Relaxed structures: La2AgGa2

Films of La2AgGa2 with (100) faces were cut to different thicknesses. Each has the bulk's composition, and bare surfaces. Indices refer to the conventional cell of the ordered crystal (P4/mbm). The in-plane lattice was held at the bulk's, and all atoms relaxed.

La2AgGa2 (P4/mbm), relaxed in PBEsol (VASP):
{"group": "P4/mbm", "cell": {"a": 7.092, "c": 4.738}, "sites": [["Ag", "2b", 0, 0, 0.5], ["Ga", "4h", 0.1335, 0.3665, 0.5], ["La", "4g", 0.1698, 0.6698, 0]]}

The (100) surface of La2AgGa2 (P4/mbm), 7.1 Å film, relaxed in r2SCAN (VASP):
10
Lattice="7.2773 0 0 0 4.7434 0 0 0 18.9508" pbc="T T F"
La 4.938 0 6.548
Ga 2.552 2.372 6.722
Ag 0.05 2.372 7.85
Ga 4.683 2.372 8.511
La 2.331 0 8.707
La 5.97 0 10.244
Ga 1.044 2.372 10.44
Ag 3.688 2.372 11.101
Ga 6.191 2.372 12.229
La 1.3 0 12.403

The (100) surface of La2AgGa2 (P4/mbm), 7.1 Å film, relaxed in PBEsol (VASP):
10
Lattice="7.0929 0 0 0 4.7364 0 0 0 18.9508" pbc="T T F"
La 4.931 0 6.645
Ga 2.448 2.368 6.754
Ag 0.021 2.368 7.864
Ga 4.531 2.368 8.55
La 2.256 0 8.737
La 5.802 0 10.214
Ga 0.984 2.368 10.4
Ag 3.568 2.368 11.086
Ga 5.994 2.368 12.197
La 1.384 0 12.306

The (100) surface of La2AgGa2 (P4/mbm), 10.6 Å film, relaxed in r2SCAN (VASP):
15
Lattice="7.2773 0 0 0 4.7434 0 0 0 22.4964" pbc="T T F"
La 4.559 0 6.478
Ga 2.339 2.372 6.618
Ag 7.125 2.372 7.813
Ga 4.422 2.372 8.542
La 2.203 0 8.65
La 5.922 0 10.049
Ga 1.002 2.372 10.34
Ag 3.639 2.372 11.248
Ga 6.276 2.372 12.156
La 1.356 0 12.447
La 5.074 0 13.846
Ga 2.855 2.372 13.955
Ag 0.153 2.372 14.684
Ga 4.938 2.372 15.878
La 2.719 0 16.018

The (100) surface of La2AgGa2 (P4/mbm), 10.6 Å film, relaxed in PBEsol (VASP):
15
Lattice="7.0929 0 0 0 4.7364 0 0 0 22.4964" pbc="T T F"
La 4.692 0 6.635
Ga 2.309 2.368 6.702
Ag 6.95 2.368 7.865
Ga 4.325 2.368 8.641
La 2.137 0 8.67
La 5.765 0 10.124
Ga 1.01 2.368 10.321
Ag 3.546 2.368 11.248
Ga 6.083 2.368 12.175
La 1.328 0 12.372
La 4.956 0 13.827
Ga 2.768 2.368 13.855
Ag 0.143 2.368 14.632
Ga 4.784 2.368 15.795
La 2.401 0 15.861

The (100) surface of La2AgGa2 (P4/mbm), 14.2 Å film, relaxed in r2SCAN (VASP):
20
Lattice="7.2773 0 0 0 4.7434 0 0 0 26.042" pbc="T T F"
La 4.798 0 6.451
Ga 2.472 2.372 6.518
Ag 7.234 2.372 7.746
La 2.267 0 8.546
Ga 4.508 2.372 8.49
La 6.023 0 10.013
Ga 1.125 2.372 10.268
Ag 3.742 2.372 11.22
Ga 6.446 2.372 12.169
La 1.41 0 12.378
La 5.049 0 13.664
Ga 2.807 2.372 13.873
Ag 0.103 2.372 14.822
Ga 4.764 2.372 15.774
La 2.384 0 16.029
La 5.906 0 17.496
Ga 0.869 2.372 17.552
Ag 3.596 2.372 18.296
Ga 6.11 2.372 19.524
La 1.16 0 19.591

The (100) surface of La2AgGa2 (P4/mbm), 14.2 Å film, relaxed in PBEsol (VASP):
20
Lattice="7.0929 0 0 0 4.7364 0 0 0 26.042" pbc="T T F"
La 4.831 0 6.681
Ga 2.356 2.368 6.678
Ag 7.013 2.368 7.862
La 2.175 0 8.631
Ga 4.362 2.368 8.644
La 5.843 0 10.103
Ga 1.124 2.368 10.309
Ag 3.652 2.368 11.274
Ga 6.27 2.368 12.206
La 1.385 0 12.376
La 4.931 0 13.666
Ga 2.723 2.368 13.836
Ag 0.106 2.368 14.768
Ga 4.67 2.368 15.733
La 2.297 0 15.939
La 5.721 0 17.411
Ga 0.816 2.368 17.398
Ag 3.467 2.368 18.18
La 1.285 0 19.361
Ga 5.902 2.368 19.364
